Relaxed structures: Sn4Sb3Te

One point defect at a time was put into Sn4Sb3Te: Sn vacancy (next to 5 Sb and 1 Te); Sb vacancy (site 1 of 2); Sb interstitial. The perfect cell has 32 atoms. Its lattice was held, and the atoms relaxed.

Sn4Sb3Te (Cmmm), relaxed in r2SCAN (our DFT code):
{"group": "Cmmm", "cell": {"a": 8.709, "b": 12.329, "c": 4.391}, "sites": [["Sb", "2c", 0, 0.5, 0.5], ["Sb", "4e", 0.25, 0.25, 0], ["Sn", "4g", 0.2411, 0.5, 0], ["Sn", "4j", 0, 0.2542, 0.5], ["Te", "2d", 0, 0, 0.5]]}

Sn4Sb3Te (Cmmm), relaxed in PBEsol (our DFT code):
{"group": "Cmmm", "cell": {"a": 8.621, "b": 12.201, "c": 4.36}, "sites": [["Sb", "2c", 0, 0.5, 0.5], ["Sb", "4e", 0.25, 0.25, 0], ["Sn", "4g", 0.2418, 0.5, 0], ["Sn", "4j", 0, 0.2536, 0.5], ["Te", "2d", 0, 0, 0.5]]}

Sn4Sb3Te (Cmmm), relaxed in r2SCAN+rVV10 (our DFT code):
{"group": "Cmmm", "cell": {"a": 8.661, "b": 12.269, "c": 4.368}, "sites": [["Sb", "2c", 0, 0.5, 0.5], ["Sb", "4e", 0.25, 0.25, 0], ["Sn", "4g", 0.2414, 0.5, 0], ["Sn", "4j", 0, 0.2541, 0.5], ["Te", "2d", 0, 0, 0.5]]}

Sn4Sb3Te (Cmmm), relaxed in LDA (CP2K):
{"group": "Cmmm", "cell": {"a": 8.564, "b": 12.122, "c": 4.324}, "sites": [["Sb", "2c", 0, 0.5, 0.5], ["Sb", "4e", 0.25, 0.25, 0], ["Sn", "4g", 0.2413, 0.5, 0], ["Sn", "4j", 0, 0.254, 0.5], ["Te", "2d", 0, 0, 0.5]]}

A neutral Sn vacancy (next to 5 Sb and 1 Te) in Sn4Sb3Te (Cmmm), 32-atom cell, relaxed in r2SCAN (our DFT code):
{"group": "Fmm2", "cell": {"a": 8.782, "b": 17.417, "c": 24.658}, "sites": [["Sb", "4a", 0, 0, 0.0062], ["Sb", "4a", 0, 0, 0.4983], ["Sb", "8c", 0, 0.2486, 0.2495], ["Sb", "16e", 0.2413, 0.128, 0.6244], ["Sb", "16e", 0.249, 0.1247, 0.8745], ["Sn", "4a", 0, 0, 0.3708], ["Sn", "4a", 0, 0, 0.6224], ["Sn", "4a", 0, 0, 0.8875], ["Sn", "8c", 0, 0.2456, 0.6274], ["Sn", "8c", 0, 0.2493, 0.3732], ["Sn", "16e", 0.2496, 0.1202, 0.001], ["Sn", "16e", 0.2496, 0.1287, 0.25], ["Te", "4a", 0, 0, 0.246], ["Te", "4a", 0, 0, 0.7478], ["Te", "8c", 0, 0.2479, 0.9991]]}

A neutral Sn vacancy (next to 5 Sb and 1 Te) in Sn4Sb3Te (Cmmm), 32-atom cell, relaxed in PBEsol (our DFT code):
{"group": "Fmm2", "cell": {"a": 8.719, "b": 17.241, "c": 24.403}, "sites": [["Sb", "4a", 0, 0, 0.0114], ["Sb", "4a", 0, 0, 0.4979], ["Sb", "8c", 0, 0.2487, 0.2497], ["Sb", "16e", 0.247, 0.1266, 0.6242], ["Sb", "16e", 0.2486, 0.1247, 0.8744], ["Sn", "4a", 0, 0, 0.3697], ["Sn", "4a", 0, 0, 0.6228], ["Sn", "4a", 0, 0, 0.8897], ["Sn", "8c", 0, 0.2439, 0.6267], ["Sn", "8c", 0, 0.249, 0.3731], ["Sn", "16e", 0.2498, 0.1283, 0.7495], ["Sn", "16e", 0.2499, 0.1206, 0.5003], ["Te", "4a", 0, 0, 0.2442], ["Te", "4a", 0, 0, 0.7497], ["Te", "8c", 0, 0.2487, 0.9994]]}

A neutral Sn vacancy (next to 5 Sb and 1 Te) in Sn4Sb3Te (Cmmm), 32-atom cell, relaxed in LDA (CP2K):
{"group": "Fmm2", "cell": {"a": 8.648, "b": 17.128, "c": 24.245}, "sites": [["Sb", "4a", 0, 0, 0.0079], ["Sb", "4a", 0, 0, 0.4981], ["Sb", "8c", 0, 0.2487, 0.2496], ["Sb", "16e", 0.2448, 0.1271, 0.6245], ["Sb", "16e", 0.249, 0.1247, 0.8745], ["Sn", "4a", 0, 0, 0.3697], ["Sn", "4a", 0, 0, 0.6226], ["Sn", "4a", 0, 0, 0.8879], ["Sn", "8c", 0, 0.2441, 0.6271], ["Sn", "8c", 0, 0.2493, 0.3731], ["Sn", "16e", 0.2498, 0.1288, 0.25], ["Sn", "16e", 0.2498, 0.1204, 0.0008], ["Te", "4a", 0, 0, 0.2445], ["Te", "4a", 0, 0, 0.749], ["Te", "8c", 0, 0.2484, 0.9993]]}

A neutral Sb vacancy (site 1 of 2) in Sn4Sb3Te (Cmmm), 32-atom cell, relaxed in r2SCAN (our DFT code):
{"group": "Fmmm", "cell": {"a": 8.782, "b": 17.417, "c": 24.658}, "sites": [["Sb", "4b", 0, 0, 0.5], ["Sb", "8c", 0, 0.25, 0.25], ["Sb", "32p", 0.2498, 0.1252, 0.1249], ["Sn", "8i", 0, 0, 0.1258], ["Sn", "8i", 0, 0, 0.3783], ["Sn", "16k", 0.25, 0.1303, 0.25], ["Sn", "16m", 0, 0.2499, 0.1275], ["Sn", "16o", 0.2479, 0.1195, 0.5], ["Te", "8h", 0, 0.2378, 0.5], ["Te", "8i", 0, 0, 0.245]]}

A neutral Sb vacancy (site 1 of 2) in Sn4Sb3Te (Cmmm), 32-atom cell, relaxed in PBEsol (our DFT code):
{"group": "Fmmm", "cell": {"a": 8.719, "b": 17.241, "c": 24.403}, "sites": [["Sb", "4b", 0, 0, 0.5], ["Sb", "8c", 0, 0.25, 0.25], ["Sb", "32p", 0.2497, 0.1253, 0.3752], ["Sn", "8i", 0, 0, 0.1225], ["Sn", "8i", 0, 0, 0.3774], ["Sn", "16k", 0.25, 0.1295, 0.25], ["Sn", "16m", 0, 0.2498, 0.1267], ["Sn", "16o", 0.2437, 0.1181, 0], ["Te", "8h", 0, 0.2381, 0.5], ["Te", "8i", 0, 0, 0.2449]]}

A neutral Sb vacancy (site 1 of 2) in Sn4Sb3Te (Cmmm), 32-atom cell, relaxed in LDA (CP2K):
{"group": "Fmmm", "cell": {"a": 8.648, "b": 17.128, "c": 24.245}, "sites": [["Sb", "4b", 0, 0, 0.5], ["Sb", "8c", 0, 0.25, 0.25], ["Sb", "32p", 0.2498, 0.1253, 0.1248], ["Sn", "8i", 0, 0, 0.1233], ["Sn", "8i", 0, 0, 0.3779], ["Sn", "16k", 0.25, 0.1298, 0.25], ["Sn", "16m", 0, 0.2499, 0.1269], ["Sn", "16o", 0.2453, 0.1182, 0], ["Te", "8h", 0, 0.2385, 0.5], ["Te", "8i", 0, 0, 0.2452]]}

A neutral Sb interstitial in Sn4Sb3Te (Cmmm), 32-atom cell, relaxed in r2SCAN (our DFT code):
33
Lattice="0 0 8.7818 8.7086 0 4.3909 0 12.329 -4.3909" pbc="T T T"
Sn 0.094 9.009 -2.41
Sb 4.36 12.216 -2.134
Sn 2.132 6.007 0
Sb 2.094 9.09 0
Sn 6.459 12.195 0
Sn 2.109 12.254 0
Sn 4.265 9.3 1.979
Te 0.089 0.041 2.1
Te 4.269 5.936 2.1
Sb 4.36 12.216 2.134
Sn 0.03 3.002 2.198
Sn 4.331 2.977 2.198
Sn 0.094 9.009 2.41
Sb 6.507 2.897 4.391
Sb 2.18 2.988 4.391
Sn 6.93 5.765 4.391
Sn 2.25 6.052 4.391
Sb 5.506 8.254 4.391
Sb 2.265 9.216 4.391
Sb 7.554 10.049 4.391
Sn 2.228 12.298 4.391
Sn 0.03 3.002 6.584
Sn 4.331 2.977 6.584
Sb 8.707 6.092 6.648
Te 0.089 0.041 6.682
Te 4.269 5.936 6.682
Sn 4.265 9.3 6.803
Sn 6.138 0.212 8.782
Sb 2.18 2.988 8.782
Sb 6.562 3.08 8.782
Sn 6.609 6.112 8.782
Sb 6.534 9.154 8.782
Sb 8.707 6.092 10.915

A neutral Sb interstitial in Sn4Sb3Te (Cmmm), 32-atom cell, relaxed in PBEsol (our DFT code):
33
Lattice="0 0 8.7193 8.6205 0 4.3596 0 12.2013 -4.3596" pbc="T T T"
Sn 0.099 8.935 -2.414
Sb 4.261 12.102 -2.102
Sn 2.124 5.948 0
Sb 2.028 8.996 0
Sn 2.04 12.118 0
Sn 6.381 12.059 0
Sn 4.217 9.186 1.943
Te 0.028 0.012 2.085
Te 4.287 5.905 2.086
Sb 4.261 12.102 2.102
Sn 4.29 2.942 2.18
Sn 0.027 2.975 2.179
Sb 0.052 6.018 2.256
Sn 0.099 8.935 2.414
Sb 6.441 2.849 4.36
Sb 2.158 2.957 4.36
Sn 6.892 5.692 4.36
Sn 2.272 5.998 4.36
Sb 5.442 8.143 4.36
Sb 2.286 9.12 4.36
Sb 7.484 9.972 4.36
Sn 2.192 12.167 4.36
Sn 4.29 2.942 6.54
Sn 0.027 2.975 6.54
Sb 0.052 6.018 6.463
Te 0.028 0.012 6.634
Te 4.287 5.905 6.633
Sn 4.217 9.186 6.776
Sn 6.041 0.222 8.719
Sb 2.158 2.957 8.719
Sb 6.496 3.064 8.719
Sn 6.555 6.056 8.719
Sb 6.469 9.057 8.719

A neutral Sb interstitial in Sn4Sb3Te (Cmmm), 32-atom cell, relaxed in r2SCAN+rVV10 (our DFT code):
33
Lattice="0 0 8.7354 8.6609 0 4.3677 0 12.2688 -4.3677" pbc="T T T"
Sn 0.095 8.974 -2.399
Sb 4.327 12.157 -2.123
Sn 2.118 5.979 0
Sb 2.077 9.043 0
Sn 6.426 12.13 0
Sn 2.096 12.19 0
Sn 4.242 9.247 1.967
Te 0.074 0.036 2.091
Te 4.26 5.911 2.09
Sb 4.327 12.157 2.123
Sn 0.027 2.992 2.186
Sn 4.308 2.957 2.186
Sb 0.008 6.061 2.245
Sn 0.095 8.974 2.399
Sb 6.472 2.872 4.368
Sb 2.167 2.974 4.368
Sn 6.883 5.73 4.368
Sn 2.239 6.027 4.368
Sb 5.474 8.209 4.368
Sb 2.259 9.176 4.368
Sb 7.512 10.002 4.368
Sn 2.217 12.239 4.368
Sn 0.027 2.992 6.549
Sn 4.308 2.957 6.549
Sb 0.008 6.061 6.491
Te 0.074 0.036 6.644
Te 4.26 5.911 6.645
Sn 4.242 9.247 6.768
Sn 6.113 0.217 8.735
Sb 2.167 2.974 8.735
Sb 6.524 3.076 8.735
Sn 6.57 6.086 8.735
Sb 6.499 9.108 8.735

A neutral Sb interstitial in Sn4Sb3Te (Cmmm), 32-atom cell, relaxed in LDA (CP2K):
33
Lattice="0 0 8.6477 8.5641 0 4.3238 0 12.1223 -4.3238" pbc="T T T"
Sn 0.091 8.863 -2.379
Sb 4.267 12.016 -2.099
Sn 2.101 5.907 0
Sb 2.06 8.929 0
Sn 2.062 12.042 0
Sn 6.342 11.985 0
Sn 4.199 9.14 1.943
Te 0.059 0.027 2.069
Te 4.226 5.849 2.068
Sb 4.267 12.016 2.099
Sn 4.261 2.923 2.165
Sn 0.027 2.955 2.165
Sb 0.018 5.985 2.224
Sn 0.091 8.863 2.379
Sb 6.396 2.839 4.324
Sb 2.144 2.938 4.324
Sn 6.818 5.662 4.324
Sn 2.223 5.956 4.324
Sb 5.408 8.103 4.324
Sb 2.23 9.07 4.324
Sb 7.437 9.893 4.324
Sn 2.183 12.092 4.324
Sb 0.018 5.985 6.423
Sn 4.261 2.923 6.483
Sn 0.027 2.955 6.483
Te 0.059 0.027 6.578
Te 4.226 5.849 6.579
Sn 4.199 9.14 6.705
Sn 6.031 0.215 8.648
Sb 2.144 2.938 8.648
Sb 6.455 3.039 8.648
Sn 6.507 6.014 8.648
Sb 6.427 9 8.648
